Relaxed structures from a DFT study of interstitial N in AlF3 (R-3c)

They can include metastable forms and reference structures, such as a clean host or a free molecule. Learned potentials proposed many of the starting structures, and made any amorphous part.

A periodic cell (Al38F114N, charge -1), relaxed in r2SCAN:
153
Lattice="0 0 -12.4844 7.326 9.8692 4.1615 12.21 -1.4099 -4.1615" pbc="T T T"
F 12.624 0.039 -15.647
Al 12.228 1.421 -14.559
F 11.761 2.877 -13.56
F 6.316 0.342 -13.532
F 11.121 0.458 -13.541
F 8.721 1.073 -13.498
F 13.613 1.214 -13.466
Al 4.889 -0.008 -12.489
Al 9.773 0.01 -12.481
Al 12.209 4.235 -12.494
F 12.635 5.643 -11.453
F 10.791 -1.05 -11.448
F 8.35 -0.346 -11.435
F 5.31 1.406 -11.444
F 10.18 1.418 -11.424
F 3.461 3.167 -11.444
F 8.341 3.167 -11.435
F 13.215 3.176 -11.443
F 5.902 3.883 -11.439
F 10.781 3.896 -11.439
F 15.664 3.899 -11.445
F 15.667 7.399 -11.45
F 18.115 8.101 -11.438
Al 4.886 2.811 -10.393
Al 9.774 2.827 -10.395
Al 14.653 2.813 -10.413
Al 12.212 7.045 -10.412
Al 17.095 7.044 -10.404
F 0.467 -0.012 -9.356
N 1.957 0.009 -9.373
F 6.918 -0.001 -9.361
F 8.768 1.755 -9.353
F 13.641 1.757 -9.357
F 6.342 2.484 -9.366
F 11.205 2.482 -9.358
F 4.478 4.248 -9.376
F 9.354 4.233 -9.357
F 14.228 4.221 -9.361
F 6.319 5.989 -9.363
F 11.2 5.978 -9.373
F 16.042 5.979 -9.391
F 8.757 6.702 -9.371
F 13.633 6.701 -9.362
F 11.816 8.462 -9.4
F 16.687 8.462 -9.364
F 11.762 -0.013 -9.32
F 3.922 1.794 -9.319
Al 2.414 1.407 -8.33
Al 7.336 1.41 -8.319
Al 12.214 1.403 -8.322
Al 4.885 5.641 -8.328
Al 9.77 5.649 -8.313
Al 14.649 5.633 -8.328
Al 7.347 9.859 -8.305
F 8.344 8.687 -7.419
F 10.819 9.461 -7.35
F 8.356 0.341 -7.283
F 13.233 0.345 -7.283
F 5.928 1.069 -7.267
F 10.789 1.079 -7.264
F 2.883 2.847 -7.281
F 7.754 2.819 -7.277
F 12.637 2.816 -7.281
F 5.895 4.569 -7.286
F 10.786 4.561 -7.287
F 15.669 4.571 -7.285
F 8.332 5.288 -7.286
F 13.223 5.296 -7.286
F 10.209 7.023 -7.282
F 15.08 7.041 -7.286
F 5.295 7.051 -7.302
F 13.255 8.797 -7.299
F 3.492 0.409 -7.214
F 1.018 1.181 -7.148
Al 0.022 0.013 -6.258
Al 4.89 0.008 -6.237
Al 9.782 -0.001 -6.235
Al 7.325 4.228 -6.237
Al 12.215 4.226 -6.244
Al 9.741 8.466 -6.236
Al 14.661 8.455 -6.242
F 8.73 7.257 -5.256
F 11.199 -0.351 -5.198
F 6.327 -0.339 -5.2
F 4.49 1.405 -5.164
F 9.351 1.407 -5.196
F 14.244 1.414 -5.203
F 6.318 3.146 -5.203
F 11.202 3.161 -5.209
F 3.877 3.893 -5.196
F 8.763 3.881 -5.202
F 13.656 3.885 -5.215
F 6.88 5.588 -5.17
F 11.809 5.619 -5.191
F 16.677 5.643 -5.204
F 13.668 7.381 -5.197
F 18.526 7.404 -5.202
F 6.23 8.002 -5.18
F 11.248 8.075 -5.248
F 16.093 8.12 -5.204
Al 4.888 2.824 -4.157
Al 9.776 2.822 -4.16
Al 14.659 2.819 -4.16
Al 7.343 7.043 -4.166
Al 12.21 7.057 -4.173
Al 17.107 7.056 -4.168
F 2.872 0.001 -3.12
F 7.75 0.004 -3.12
F 5.901 1.76 -3.11
F 10.793 1.774 -3.139
F 3.453 2.486 -3.122
F 8.343 2.478 -3.116
F 13.225 2.502 -3.135
F 5.306 4.223 -3.11
F 10.19 4.236 -3.123
F 15.077 4.238 -3.128
F 8.337 5.96 -3.106
F 13.227 5.988 -3.124
F 5.909 6.685 -3.1
F 10.783 6.708 -3.124
F 15.673 6.712 -3.126
F 7.741 8.421 -3.073
F 12.633 8.463 -3.121
F 17.517 8.46 -3.119
Al 2.451 1.41 -2.078
Al 7.326 1.415 -2.076
Al 4.891 5.641 -2.078
Al 9.771 5.646 -2.082
Al 14.656 5.646 -2.09
F 1.434 0.352 -1.055
F 3.889 1.077 -1.052
F 6.907 2.829 -1.039
F 3.88 4.575 -1.039
F 8.765 4.573 -1.029
F 13.646 4.583 -1.045
F 6.315 5.295 -1.027
F 11.2 5.324 -1.035
F 16.083 5.301 -1.05
F 9.351 7.053 -1.042
F 14.242 7.056 -1.049
F 11.217 8.794 -1.027
F 16.087 8.803 -1.04
F 8.762 9.525 -1.023
Al 7.33 4.232 0.008
Al 9.775 8.462 -0.003
Al 14.659 8.463 -0.003
F 7.747 5.643 1.042
F 5.902 7.385 1.024
F 10.78 7.386 1.038
F 8.348 8.116 1.041
F 13.231 8.109 1.029
Al 7.328 7.06 2.082
F 6.878 8.478 3.078

A periodic cell (Al38F114N, charge +1, atomic moments summing to 1.5 μB), relaxed in r2SCAN:
153
Lattice="0 0 -12.4844 7.326 9.8692 4.1615 12.21 -1.4099 -4.1615" pbc="T T T"
F 12.607 0.039 -15.609
Al 12.076 1.244 -14.427
F 13.61 1.051 -13.559
F 11.148 0.187 -13.454
F 6.314 0.335 -13.507
F 8.759 1.043 -13.513
F 11.796 2.736 -13.481
Al 4.878 -0.003 -12.478
Al 12.209 4.223 -12.452
Al 9.69 -0.056 -12.42
F 5.875 3.896 -11.465
F 12.626 5.643 -11.458
F 10.723 -1.103 -11.385
F 3.443 -0.33 -11.447
F 8.273 -0.335 -11.407
F 5.284 1.423 -11.447
F 10.168 1.384 -11.444
F 8.327 3.154 -11.439
F 13.224 3.164 -11.438
F 10.773 3.868 -11.449
F 15.666 3.887 -11.445
F 15.667 7.388 -11.443
F 18.1 8.144 -11.434
Al 4.895 2.821 -10.395
Al 9.756 2.805 -10.398
Al 14.66 2.817 -10.398
Al 17.088 7.049 -10.403
Al 12.212 7.054 -10.397
F 2.023 0 -9.363
F 11.798 -0.014 -9.355
F 8.748 1.733 -9.364
F 13.643 1.747 -9.364
F 3.85 1.768 -9.376
F 6.315 2.471 -9.364
F 11.194 2.462 -9.371
F 4.468 4.231 -9.37
F 9.354 4.222 -9.363
F 14.239 4.223 -9.355
F 6.32 5.977 -9.362
F 11.204 5.972 -9.365
F 16.095 5.962 -9.364
F 8.76 6.711 -9.37
F 13.644 6.7 -9.363
F 11.785 8.46 -9.358
F 6.885 -0.02 -9.335
F 16.615 8.421 -9.324
Al 2.443 1.399 -8.315
Al 7.322 1.4 -8.314
Al 12.209 1.4 -8.329
Al 4.894 5.637 -8.318
Al 9.764 5.64 -8.333
Al 14.664 5.638 -8.326
F 3.448 0.348 -7.273
F 8.335 0.33 -7.277
F 13.234 0.36 -7.268
F 0.986 1.08 -7.301
F 5.89 1.079 -7.271
F 10.78 1.06 -7.284
F 2.844 2.823 -7.3
F 7.75 2.817 -7.293
F 12.621 2.817 -7.288
F 5.892 4.563 -7.286
F 10.775 4.579 -7.268
F 15.691 4.572 -7.28
F 8.334 5.298 -7.296
F 13.233 5.29 -7.278
F 15.062 7.046 -7.277
F 5.307 7.055 -7.289
F 10.186 7.056 -7.299
F 8.33 8.825 -7.283
F 13.195 8.795 -7.261
Al 9.768 -0.017 -6.253
Al 7.325 4.228 -6.258
Al 12.211 4.226 -6.273
Al 9.768 8.464 -6.259
Al 4.884 0.008 -6.229
Al 14.624 8.44 -6.217
F 6.319 -0.344 -5.197
F 11.198 -0.344 -5.204
F 4.46 1.412 -5.188
F 9.357 1.39 -5.192
F 14.261 1.43 -5.172
F 6.327 3.148 -5.217
F 11.205 3.143 -5.194
F 13.707 3.842 -5.247
F 3.881 3.882 -5.208
F 8.76 3.871 -5.229
F 6.92 5.646 -5.215
F 11.836 5.599 -5.166
F 16.695 5.616 -5.21
F 8.773 7.39 -5.225
F 13.628 7.37 -5.194
F 18.545 7.366 -5.2
F 6.331 8.143 -5.227
F 11.194 8.103 -5.211
F 16.076 8.096 -5.2
Al 14.861 2.854 -4.302
Al 4.901 2.826 -4.164
Al 9.723 2.801 -4.178
Al 17.112 7.039 -4.171
Al 7.349 7.074 -4.197
Al 12.202 7.07 -4.157
F 15.056 4.229 -3.171
F 5.369 4.266 -3.182
F 5.913 6.773 -3.163
F 2.866 0.003 -3.121
F 7.75 -0.003 -3.109
F 5.892 1.753 -3.111
F 10.783 1.76 -3.072
F 3.467 2.506 -3.1
F 8.329 2.453 -3.121
F 13.172 2.558 -3.124
N 12.443 3.823 -3.122
F 10.095 4.225 -3.143
F 8.329 6.01 -3.121
F 13.261 6.056 -3.094
F 10.791 6.676 -3.118
F 15.689 6.696 -3.119
F 7.765 8.481 -3.147
F 12.613 8.478 -3.127
F 17.526 8.45 -3.129
Al 2.455 1.407 -2.088
Al 7.317 1.399 -2.066
Al 9.742 5.644 -2.076
Al 4.972 5.681 -2.147
Al 14.684 5.668 -2.063
Al 7.326 9.861 -2.081
F 4.032 4.536 -1.112
F 11.204 5.23 -1.074
F 6.379 5.328 -1.08
F 16.091 5.282 -1.053
F 1.427 0.371 -1.03
F 3.875 1.073 -1.041
F 6.909 2.819 -1.039
F 8.769 4.563 -1.032
F 13.649 4.556 -1.046
F 9.364 7.042 -1.034
F 14.243 7.041 -1.015
F 11.203 8.801 -1.036
F 16.084 8.791 -1.041
F 8.764 9.525 -1.048
Al 7.33 4.23 -0.002
Al 9.774 8.46 0.003
Al 14.655 8.465 0.012
Al 19.525 8.451 -0.015
F 3.428 3.199 1.04
F 7.752 5.629 1.043
F 5.902 7.377 1.035
F 10.784 7.391 1.043
F 8.341 8.117 1.038
F 13.225 8.122 1.052
Al 7.33 7.042 2.076
F 6.903 8.456 3.115

A periodic cell (Al38F114N, charge +3), relaxed in r2SCAN:
153
Lattice="0 0 -12.4844 7.326 9.8692 4.1615 12.21 -1.4099 -4.1615" pbc="T T T"
F 12.616 -0.015 -15.612
Al 12.212 1.368 -14.561
F 13.663 1.02 -13.555
F 11.813 2.812 -13.573
F 6.293 0.249 -13.498
F 11.164 0.353 -13.538
F 8.72 1.08 -13.491
F 16.087 5.263 -13.538
Al 9.753 0 -12.478
Al 12.207 4.228 -12.549
Al 4.886 -0.054 -12.436
F 10.782 -1.069 -11.465
F 8.289 3.135 -11.493
F 13.212 3.143 -11.496
F 10.767 3.899 -11.495
F 12.643 5.64 -11.494
F 15.664 7.412 -11.459
F 18.105 8.135 -11.467
F 8.337 -0.295 -11.41
F 5.353 1.353 -11.396
F 10.226 1.425 -11.404
F 3.506 3.034 -11.37
F 5.864 3.88 -11.421
F 15.626 3.914 -11.406
Al 14.649 2.744 -10.489
Al 9.701 2.856 -10.488
Al 12.273 7.085 -10.489
Al 17.106 7.066 -10.438
Al 4.96 2.763 -10.335
F 13.62 1.657 -9.466
F 9.276 4.291 -9.466
F 13.729 6.736 -9.466
F 2.055 -0.064 -9.356
F 11.742 0.02 -9.415
F 11.352 2.817 -9.353
F 13.856 4.19 -9.355
F 11.414 5.676 -9.353
F 16.086 5.931 -9.414
F 6.336 5.971 -9.353
F 8.796 6.736 -9.415
F 16.654 8.443 -9.353
F 6.924 0.034 -9.31
F 3.939 1.684 -9.325
F 8.85 1.814 -9.311
F 6.403 2.507 -9.335
F 4.469 4.193 -9.33
F 11.796 8.344 -9.312
Al 12.208 4.228 -8.411
Al 12.297 1.263 -8.323
Al 2.466 1.355 -8.339
Al 7.368 1.438 -8.274
Al 4.888 5.627 -8.317
Al 9.596 5.633 -8.323
Al 14.732 5.79 -8.322
Al 7.331 9.846 -8.334
F 12.743 2.819 -7.475
F 10.721 4.469 -7.475
F 13.161 5.396 -7.476
F 3.471 0.318 -7.259
F 13.252 0.274 -7.254
F 8.39 0.379 -7.262
F 1.027 1.055 -7.298
F 10.84 1.12 -7.317
F 2.904 2.791 -7.332
F 15.583 4.598 -7.317
F 8.262 5.3 -7.254
F 10.201 6.967 -7.316
F 5.299 7.052 -7.303
F 15.111 7.11 -7.253
F 8.335 8.756 -7.298
F 10.784 9.459 -7.262
F 5.916 1.137 -7.236
F 7.77 2.843 -7.232
F 5.851 4.548 -7.248
F 13.228 8.764 -7.233
Al 9.821 0.008 -6.255
Al 9.747 8.406 -6.254
Al 4.89 0.092 -6.174
Al 7.267 4.215 -6.197
Al 14.668 8.515 -6.196
F 8.793 -1.007 -5.194
F 6.336 -0.252 -5.164
F 11.246 -0.324 -5.23
F 14.241 1.427 -5.182
F 4.392 1.472 -5.176
F 9.459 1.482 -5.221
F 11.424 3.264 -5.243
F 3.768 3.938 -5.151
F 8.764 3.87 -5.18
F 13.442 4.043 -5.241
F 11.758 5.404 -5.236
F 6.875 5.621 -5.171
F 16.631 5.672 -5.231
F 8.747 7.338 -5.229
F 13.62 7.391 -5.18
F 18.526 7.39 -5.225
F 11.204 7.986 -5.22
F 6.311 8.119 -5.225
F 16.081 8.153 -5.17
F 6.274 3.16 -5.149
N 12.209 4.232 -4.589
Al 7.302 7.054 -4.173
Al 17.108 7.064 -4.173
Al 4.834 2.842 -4.114
Al 14.786 2.672 -4.028
Al 9.572 2.776 -4.029
Al 12.266 7.235 -4.03
F 10.781 1.806 -3.151
F 13.249 2.439 -3.158
F 10.137 4.222 -3.156
F 13.238 6.024 -3.155
F 2.9 -0.026 -3.086
F 7.752 0.027 -3.098
F 5.82 1.734 -3.075
F 3.416 2.487 -3.073
F 15.021 4.202 -3.148
F 5.24 4.256 -3.101
F 8.329 5.997 -3.127
F 5.856 6.729 -3.138
F 10.823 6.678 -3.147
F 15.679 6.702 -3.129
F 7.759 8.448 -3.144
F 17.55 8.478 -3.137
F 8.2 2.491 -3.048
F 12.706 8.566 -3.048
Al 4.847 5.681 -2.093
Al 9.728 5.656 -2.075
Al 14.684 5.662 -2.075
Al 7.333 9.848 -2.114
Al 2.481 1.366 -2.036
Al 7.237 1.369 -2.012
F 3.753 4.631 -1.058
F 8.701 4.573 -1.069
F 13.633 4.595 -1.086
F 11.177 5.279 -1.086
F 9.372 7.07 -1.052
F 14.26 7.093 -1.07
F 1.46 0.324 -1.009
F 3.89 1.034 -0.987
F 6.813 2.794 -1.003
F 6.24 5.299 -1.033
F 11.224 8.823 -1.005
F 8.751 9.55 -1.03
Al 7.264 4.233 -0.016
Al 9.773 8.469 0.007
Al 14.683 8.508 -0.016
F 7.724 5.629 1.026
F 5.878 7.381 1.017
F 8.333 8.113 1.02
F 13.221 8.168 0.991
F 10.771 7.346 1.079
Al 7.302 7.051 2.047
F 6.903 8.455 3.098

A periodic cell (Al38F114N, charge -2, atomic moments summing to 0.6 μB), relaxed in r2SCAN:
153
Lattice="0 0 -12.4844 7.326 9.8692 4.1615 12.21 -1.4099 -4.1615" pbc="T T T"
F 12.617 0.032 -15.66
Al 12.249 1.389 -14.538
F 8.77 0.993 -13.587
F 6.319 0.341 -13.536
F 11.225 0.357 -13.474
F 13.665 1.302 -13.475
F 11.745 2.839 -13.543
Al 4.877 -0.004 -12.495
Al 9.782 0.007 -12.451
Al 12.202 4.224 -12.507
F 17.362 5.722 -11.648
F 3.447 -0.369 -11.537
F 8.247 -0.307 -11.507
F 5.309 1.409 -11.461
F 10.098 1.543 -11.547
F 5.881 3.892 -11.471
F 15.648 3.882 -11.481
F 12.628 5.649 -11.471
F 8.299 3.22 -11.385
F 13.205 3.176 -11.446
F 10.775 3.945 -11.43
F 15.65 7.482 -11.399
F 18.109 8.142 -11.443
F 10.597 -0.771 -11.115
Al 4.885 2.809 -10.412
Al 14.652 2.8 -10.432
Al 9.765 2.854 -10.402
Al 17.112 7.031 -10.434
Al 12.205 7.05 -10.423
N 1.882 0.114 -9.5
F 6.915 0.008 -9.363
F 8.767 1.764 -9.359
F 13.657 1.76 -9.363
F 11.202 2.434 -9.407
F 6.344 2.489 -9.394
F 4.496 4.228 -9.379
F 14.236 4.22 -9.384
F 6.316 5.974 -9.398
F 11.199 5.991 -9.363
F 16.039 5.979 -9.42
F 8.745 6.698 -9.385
F 13.629 6.7 -9.384
F 11.826 8.467 -9.398
F 11.861 -0.076 -9.28
F 3.914 1.804 -9.342
F 9.368 4.24 -9.335
F 16.799 8.386 -9.275
Al 2.387 1.389 -8.362
Al 12.219 1.356 -8.357
Al 4.873 5.636 -8.362
Al 14.65 5.636 -8.351
Al 7.329 1.429 -8.323
Al 9.764 5.674 -8.303
Al 7.349 9.848 -8.312
F 8.306 8.639 -7.45
F 8.348 0.369 -7.276
F 13.244 0.367 -7.252
F 5.908 1.072 -7.286
F 10.785 1.076 -7.28
F 2.877 2.824 -7.287
F 12.61 2.813 -7.33
F 7.716 2.856 -7.295
F 10.78 4.572 -7.285
F 15.676 4.582 -7.313
F 5.898 4.655 -7.25
F 8.34 5.308 -7.272
F 13.224 5.284 -7.308
F 10.186 7.051 -7.274
F 15.059 7.053 -7.311
F 13.201 8.792 -7.287
F 3.462 0.391 -7.223
F 1.019 1.142 -7.178
Al 4.868 0.001 -6.259
Al 9.789 -0.006 -6.251
Al 12.211 4.205 -6.268
Al 14.639 8.469 -6.263
Al 7.338 4.267 -6.196
Al 9.706 8.518 -6.22
F 6.276 7.697 -5.519
F 13.661 3.86 -5.259
F 18.498 7.37 -5.26
F 11.247 8.058 -5.278
F 6.323 -0.359 -5.244
F 11.212 -0.366 -5.223
F 4.497 1.397 -5.17
F 9.371 1.377 -5.179
F 14.259 1.4 -5.207
F 6.321 3.131 -5.219
F 11.229 3.119 -5.216
F 8.807 3.824 -5.235
F 3.883 3.893 -5.219
F 11.821 5.593 -5.199
F 16.654 5.634 -5.216
F 8.782 7.348 -5.158
F 13.659 7.379 -5.21
F 16.062 8.12 -5.227
F 6.984 5.549 -5.07
Al 4.892 2.832 -4.174
Al 9.802 2.799 -4.152
Al 14.654 2.811 -4.184
Al 12.189 7.052 -4.193
Al 17.098 7.062 -4.205
Al 7.375 7.243 -4.078
F 6.991 9.112 -3.978
F 7.717 0.03 -3.172
F 13.21 2.489 -3.158
F 15.047 4.24 -3.18
F 15.657 6.715 -3.155
F 2.894 -0.003 -3.112
F 10.791 1.729 -3.102
F 5.901 1.787 -3.102
F 3.464 2.49 -3.13
F 8.352 2.483 -3.119
F 5.309 4.249 -3.144
F 10.245 4.196 -3.122
F 8.347 5.817 -3.134
F 13.211 5.997 -3.132
F 10.776 6.697 -3.134
F 5.901 6.77 -3.117
F 12.62 8.461 -3.145
F 17.497 8.462 -3.15
F 8.137 8.027 -2.573
Al 7.353 9.734 -2.252
Al 2.46 1.401 -2.088
Al 7.336 1.411 -2.089
Al 9.757 5.622 -2.099
Al 14.64 5.637 -2.121
Al 4.906 5.663 -2.113
F 1.445 0.339 -1.053
F 3.905 1.09 -1.067
F 3.884 4.581 -1.069
F 13.641 4.566 -1.063
F 16.069 5.241 -1.142
F 6.326 5.293 -1.066
F 11.226 5.282 -1.08
F 16.087 8.79 -1.061
F 6.938 2.804 -1.021
F 8.788 4.523 -1.017
F 14.261 7.033 -1.042
F 11.225 8.782 -1.032
F 8.784 9.576 -0.982
F 9.452 6.946 -0.918
Al 7.331 4.243 -0.007
Al 9.763 8.467 -0.02
Al 14.651 8.467 -0.022
F 3.463 3.176 1.025
F 7.729 5.665 1.013
F 5.885 7.394 1.005
F 8.336 8.128 1.038
F 13.217 8.117 1.008
F 10.776 7.418 1.068
Al 7.316 7.069 2.063
F 6.857 8.481 3.062

A periodic cell (Al38F114N, atomic moments summing to 0.7 μB), relaxed in r2SCAN:
153
Lattice="0 0 -12.4844 7.326 9.8692 4.1615 12.21 -1.4099 -4.1615" pbc="T T T"
F 12.643 0.017 -15.627
Al 12.21 1.435 -14.575
F 6.31 0.343 -13.534
F 11.145 0.423 -13.549
F 8.729 1.069 -13.509
F 13.625 1.134 -13.487
F 11.785 2.855 -13.546
Al 4.891 -0.003 -12.492
Al 9.764 0.007 -12.487
Al 12.216 4.237 -12.486
F 10.815 -1.049 -11.464
F 3.471 -0.375 -11.462
F 8.34 3.153 -11.451
F 8.351 -0.35 -11.437
F 5.297 1.407 -11.44
F 10.19 1.407 -11.439
F 3.456 3.166 -11.442
F 13.23 3.169 -11.443
F 5.901 3.886 -11.441
F 10.786 3.885 -11.444
F 15.665 3.922 -11.429
F 12.644 5.642 -11.446
F 15.676 7.4 -11.45
F 18.142 8.098 -11.424
Al 4.888 2.825 -10.403
Al 9.771 2.81 -10.41
Al 14.654 2.858 -10.381
Al 12.214 7.046 -10.405
Al 17.092 7.039 -10.403
F 0.559 -0.001 -9.362
N 1.937 0.001 -9.363
F 6.906 0 -9.364
F 8.758 1.745 -9.367
F 13.642 1.764 -9.364
F 6.317 2.477 -9.363
F 11.2 2.477 -9.363
F 4.464 4.235 -9.361
F 9.336 4.211 -9.375
F 6.317 5.98 -9.365
F 11.199 5.954 -9.39
F 16.053 5.983 -9.377
F 8.759 6.695 -9.364
F 13.633 6.716 -9.351
F 11.791 8.454 -9.37
F 16.693 8.459 -9.364
F 11.774 -0.005 -9.336
F 3.873 1.776 -9.35
F 14.212 4.245 -9.347
Al 7.331 1.408 -8.324
Al 12.212 1.412 -8.32
Al 2.459 1.497 -8.259
Al 4.885 5.644 -8.324
Al 9.771 5.604 -8.346
Al 14.647 5.65 -8.311
F 8.377 8.727 -7.393
F 8.344 0.34 -7.286
F 13.232 0.347 -7.29
F 3.47 0.376 -7.263
F 5.908 1.069 -7.277
F 10.786 1.076 -7.27
F 7.751 2.819 -7.288
F 12.642 2.82 -7.282
F 2.915 2.88 -7.255
F 10.784 4.54 -7.301
F 5.896 4.572 -7.284
F 15.667 4.577 -7.28
F 8.343 5.292 -7.287
F 13.217 5.307 -7.274
F 10.242 6.989 -7.308
F 5.307 7.052 -7.293
F 15.078 7.051 -7.274
F 13.237 8.803 -7.29
F 1.05 1.143 -7.172
Al 9.785 8.373 -6.305
Al 0.009 0.008 -6.229
Al 4.893 0.006 -6.235
Al 9.771 0.002 -6.242
Al 7.327 4.224 -6.246
Al 12.212 4.227 -6.244
Al 14.656 8.46 -6.237
F 6.319 -0.339 -5.199
F 11.193 -0.345 -5.193
F 4.468 1.42 -5.197
F 9.345 1.412 -5.206
F 14.24 1.414 -5.204
F 6.315 3.152 -5.208
F 11.2 3.164 -5.207
F 3.874 3.92 -5.177
F 8.76 3.887 -5.208
F 13.646 3.891 -5.206
F 6.899 5.607 -5.183
F 11.79 5.634 -5.201
F 16.673 5.64 -5.197
F 8.742 7.326 -5.24
F 13.642 7.391 -5.201
F 18.519 7.396 -5.209
F 6.262 8.035 -5.179
F 11.2 8.095 -5.214
F 16.083 8.119 -5.196
Al 4.888 2.829 -4.159
Al 9.769 2.824 -4.168
Al 14.658 2.824 -4.164
Al 7.328 7.025 -4.152
Al 12.213 7.045 -4.16
Al 17.098 7.051 -4.16
F 2.871 0.001 -3.121
F 7.748 0.004 -3.122
F 5.895 1.754 -3.123
F 10.79 1.764 -3.145
F 3.458 2.484 -3.121
F 8.341 2.48 -3.121
F 13.228 2.491 -3.126
F 5.311 4.229 -3.111
F 10.191 4.231 -3.122
F 15.076 4.234 -3.124
F 8.345 5.97 -3.115
F 13.225 5.983 -3.12
F 5.908 6.697 -3.097
F 10.782 6.708 -3.121
F 15.667 6.711 -3.12
F 7.758 8.443 -3.099
F 12.622 8.463 -3.123
F 17.518 8.46 -3.12
Al 2.448 1.415 -2.085
Al 7.323 1.415 -2.084
Al 4.887 5.64 -2.072
Al 9.776 5.638 -2.076
Al 14.658 5.643 -2.082
F 1.428 0.351 -1.058
F 3.874 1.069 -1.039
F 6.901 2.825 -1.045
F 3.878 4.571 -1.038
F 8.765 4.568 -1.036
F 13.649 4.577 -1.04
F 6.317 5.297 -1.03
F 11.206 5.313 -1.034
F 16.088 5.301 -1.046
F 9.355 7.049 -1.039
F 14.238 7.053 -1.042
F 11.203 8.805 -1.039
F 16.084 8.804 -1.042
F 8.755 9.52 -1.022
Al 7.33 4.228 0
Al 9.775 8.457 0.004
Al 14.658 8.463 -0.001
F 7.751 5.634 1.042
F 5.902 7.386 1.029
F 10.788 7.389 1.038
F 8.349 8.11 1.047
F 13.23 8.115 1.04
Al 7.327 7.046 2.078
F 6.891 8.465 3.094
Al 7.335 9.862 4.148

A periodic cell (Al38F114N, charge +2, atomic moments summing to 0.8 μB), relaxed in r2SCAN:
153
Lattice="0 0 -12.4844 7.326 9.8692 4.1615 12.21 -1.4099 -4.1615" pbc="T T T"
F 12.608 -0.017 -15.586
Al 12.213 1.374 -14.533
F 6.304 0.275 -13.507
F 11.165 0.357 -13.513
F 8.732 1.085 -13.491
F 13.641 1.057 -13.495
F 11.793 2.821 -13.548
Al 9.752 0.01 -12.461
Al 12.205 4.241 -12.537
Al 4.892 -0.034 -12.439
F 3.433 -0.348 -11.461
F 13.206 3.15 -11.477
F 8.301 3.153 -11.478
F 10.773 3.917 -11.465
F 12.651 5.643 -11.468
F 18.096 8.14 -11.459
F 10.779 -1.059 -11.446
F 8.339 -0.288 -11.407
F 5.359 1.376 -11.404
F 10.224 1.441 -11.384
F 3.53 3.075 -11.41
F 5.885 3.893 -11.42
F 15.619 3.924 -11.395
F 15.659 7.418 -11.448
Al 14.643 2.753 -10.476
Al 9.708 2.88 -10.461
Al 12.273 7.088 -10.467
Al 17.102 7.072 -10.427
Al 4.95 2.784 -10.347
F 1.962 0.013 -9.385
F 11.737 0.033 -9.398
F 13.624 1.666 -9.446
F 9.294 4.31 -9.433
F 16.08 5.935 -9.41
F 6.325 5.982 -9.353
F 8.796 6.737 -9.4
F 13.725 6.745 -9.439
F 6.951 0.072 -9.336
F 3.911 1.709 -9.343
F 8.855 1.837 -9.293
F 6.387 2.521 -9.332
F 11.362 2.832 -9.31
F 4.463 4.206 -9.33
F 13.856 4.196 -9.322
F 11.425 5.692 -9.305
F 11.8 8.362 -9.31
F 16.657 8.451 -9.343
Al 12.296 1.278 -8.306
Al 2.453 1.368 -8.332
Al 7.36 1.447 -8.273
Al 12.213 4.244 -8.325
Al 4.87 5.644 -8.322
Al 9.622 5.667 -8.281
Al 14.734 5.793 -8.299
Al 7.335 9.852 -8.318
F 12.751 2.813 -7.436
F 10.717 4.488 -7.43
F 13.196 5.394 -7.427
F 3.443 0.324 -7.266
F 13.252 0.271 -7.251
F 8.393 0.396 -7.256
F 1.021 1.075 -7.266
F 5.91 1.097 -7.26
F 10.839 1.123 -7.305
F 2.906 2.802 -7.319
F 15.604 4.597 -7.319
F 10.199 7.036 -7.32
F 5.288 7.064 -7.302
F 15.133 7.125 -7.256
F 8.329 8.768 -7.284
F 7.753 2.855 -7.235
F 5.851 4.576 -7.248
F 8.264 5.324 -7.246
F 13.234 8.786 -7.247
Al 4.882 0.013 -6.23
Al 9.819 0.016 -6.242
Al 7.273 4.234 -6.196
Al 9.765 8.461 -6.232
Al 14.663 8.52 -6.183
F 11.619 5.909 -5.287
F 8.791 -1.006 -5.189
F 6.328 -0.295 -5.196
F 11.249 -0.321 -5.218
F 4.429 1.436 -5.203
F 14.257 1.404 -5.18
F 9.461 1.482 -5.212
F 6.273 3.17 -5.165
F 11.392 3.194 -5.182
F 3.773 3.931 -5.155
F 8.76 3.879 -5.185
F 13.475 3.858 -5.157
F 6.883 5.638 -5.169
F 16.645 5.673 -5.23
F 8.761 7.375 -5.211
F 18.53 7.4 -5.207
F 13.66 7.457 -5.171
F 6.307 8.124 -5.216
F 16.106 8.17 -5.175
F 11.184 8.294 -5.163
N 12.249 4.044 -4.443
Al 7.321 7.066 -4.167
Al 12.163 7.121 -4.183
Al 17.101 7.069 -4.166
Al 14.762 2.708 -4.062
Al 4.84 2.82 -4.138
Al 9.633 2.812 -4.054
F 13.222 6.02 -3.152
F 2.901 -0.032 -3.079
F 7.747 0.025 -3.108
F 5.844 1.743 -3.09
F 10.792 1.808 -3.123
F 13.309 2.38 -3.082
F 3.42 2.47 -3.098
F 8.246 2.482 -3.072
F 5.242 4.246 -3.114
F 10.139 4.243 -3.133
F 15.037 4.211 -3.143
F 8.311 6.001 -3.11
F 5.864 6.733 -3.138
F 15.68 6.712 -3.126
F 10.76 6.771 -3.064
F 7.753 8.466 -3.131
F 12.639 8.484 -3.096
F 17.546 8.484 -3.122
Al 4.859 5.676 -2.098
Al 9.739 5.686 -2.075
Al 14.643 5.673 -2.103
Al 7.332 9.859 -2.095
Al 2.485 1.365 -2.035
Al 7.263 1.385 -2.031
F 3.778 4.624 -1.07
F 8.718 4.581 -1.059
F 13.628 4.591 -1.074
F 11.173 5.299 -1.054
F 16.061 5.27 -1.056
F 14.258 7.082 -1.052
F 1.462 0.328 -1
F 3.914 1.048 -1.014
F 6.843 2.81 -1.017
F 6.256 5.302 -1.039
F 9.325 7.058 -0.999
F 11.206 8.806 -1.001
F 8.747 9.556 -1.012
Al 7.283 4.246 -0.017
Al 9.768 8.463 0.018
Al 14.675 8.5 -0.021
F 7.731 5.645 1.032
F 5.885 7.393 1.025
F 13.218 8.167 1.002
F 10.768 7.342 1.101
F 8.333 8.136 1.052
Al 7.306 7.06 2.062
F 6.901 8.459 3.118
